Relaxed structures: LiGaO2

In LiGaO2, every Li atom was replaced by Na or K. Each began in the structure of LiGaO2, and the atoms and the lattice relaxed within its symmetry.

LiGaO2 (I-42d), relaxed in r2SCAN (VASP):
{"group": "I-42d", "cell": {"a": 4.448, "c": 8.698}, "sites": [["Ga", "4b", 0, 0, 0.5], ["Li", "4a", 0, 0, 0], ["O", "8d", 0.2287, 0.75, 0.625]]}

LiGaO2 (I-42d), relaxed in PBEsol (VASP):
{"group": "I-42d", "cell": {"a": 4.465, "c": 8.651}, "sites": [["Ga", "4b", 0, 0, 0.5], ["Li", "4a", 0, 0, 0], ["O", "8d", 0.2279, 0.75, 0.625]]}

LiGaO2 (I-42d), relaxed in LDA (GPAW):
{"group": "I-42d", "cell": {"a": 4.448, "c": 8.701}, "sites": [["Ga", "4b", 0, 0, 0.5], ["Li", "4a", 0, 0, 0], ["O", "8d", 0.2354, 0.75, 0.625]]}

LiGaO2 (I-42d), relaxed in OFR2 (VASP):
{"group": "I-42d", "cell": {"a": 4.439, "c": 8.678}, "sites": [["Ga", "4b", 0, 0, 0.5], ["Li", "4a", 0, 0, 0], ["O", "8d", 0.2298, 0.75, 0.625]]}

LiGaO2 (I-42d), relaxed in r2SCAN+rVV10 (VASP):
{"group": "I-42d", "cell": {"a": 4.427, "c": 8.658}, "sites": [["Ga", "4b", 0, 0, 0.5], ["Li", "4a", 0, 0, 0], ["O", "8d", 0.2313, 0.75, 0.625]]}

LiGaO2 (I-42d), relaxed in WC (SIESTA):
{"group": "I-42d", "cell": {"a": 4.497, "c": 8.652}, "sites": [["Ga", "4b", 0, 0, 0.5], ["Li", "4a", 0, 0, 0], ["O", "8d", 0.2305, 0.75, 0.625]]}

NaGaO2 (I-42d), relaxed in r2SCAN (VASP):
{"group": "I-42d", "cell": {"a": 5.176, "c": 7.685}, "sites": [["Ga", "4b", 0, 0, 0.5], ["Na", "4a", 0, 0, 0], ["O", "8d", 0.1775, 0.75, 0.625]]}

NaGaO2 (I-42d), relaxed in PBEsol (VASP):
{"group": "I-42d", "cell": {"a": 5.183, "c": 7.712}, "sites": [["Ga", "4b", 0, 0, 0.5], ["Na", "4a", 0, 0, 0], ["O", "8d", 0.176, 0.75, 0.625]]}

NaGaO2 (I-42d), relaxed in LDA (GPAW):
{"group": "I-42d", "cell": {"a": 5.173, "c": 7.592}, "sites": [["Ga", "4b", 0, 0, 0.5], ["Na", "4a", 0, 0, 0], ["O", "8d", 0.1869, 0.75, 0.625]]}

NaGaO2 (I-42d), relaxed in OFR2 (VASP):
{"group": "I-42d", "cell": {"a": 5.184, "c": 7.592}, "sites": [["Ga", "4b", 0, 0, 0.5], ["Na", "4a", 0, 0, 0], ["O", "8d", 0.1783, 0.75, 0.625]]}

NaGaO2 (I-42d), relaxed in r2SCAN+rVV10 (VASP):
{"group": "I-42d", "cell": {"a": 5.193, "c": 7.488}, "sites": [["Ga", "4b", 0, 0, 0.5], ["Na", "4a", 0, 0, 0], ["O", "8d", 0.1796, 0.75, 0.625]]}

NaGaO2 (I-42d), relaxed in WC (SIESTA):
{"group": "I-42d", "cell": {"a": 5.244, "c": 7.581}, "sites": [["Ga", "4b", 0, 0, 0.5], ["Na", "4a", 0, 0, 0], ["O", "8d", 0.1791, 0.75, 0.625]]}

KGaO2 (I-42d), relaxed in r2SCAN (VASP):
{"group": "I-42d", "cell": {"a": 5.66, "c": 7.562}, "sites": [["Ga", "4b", 0, 0, 0.5], ["K", "4a", 0, 0, 0], ["O", "8d", 0.1299, 0.75, 0.625]]}

KGaO2 (I-42d), relaxed in PBEsol (VASP):
{"group": "I-42d", "cell": {"a": 5.638, "c": 7.567}, "sites": [["Ga", "4b", 0, 0, 0.5], ["K", "4a", 0, 0, 0], ["O", "8d", 0.1325, 0.75, 0.625]]}

KGaO2 (I-42d), relaxed in LDA (GPAW):
{"group": "I-42d", "cell": {"a": 5.634, "c": 7.365}, "sites": [["Ga", "4b", 0, 0, 0.5], ["K", "4a", 0, 0, 0], ["O", "8d", 0.1458, 0.75, 0.625]]}

KGaO2 (I-42d), relaxed in OFR2 (VASP):
{"group": "I-42d", "cell": {"a": 5.646, "c": 7.447}, "sites": [["Ga", "4b", 0, 0, 0.5], ["K", "4a", 0, 0, 0], ["O", "8d", 0.1341, 0.75, 0.625]]}

KGaO2 (I-42d), relaxed in WC (SIESTA):
{"group": "I-42d", "cell": {"a": 5.688, "c": 7.436}, "sites": [["Ga", "4b", 0, 0, 0.5], ["K", "4a", 0, 0, 0], ["O", "8d", 0.1381, 0.75, 0.625]]}
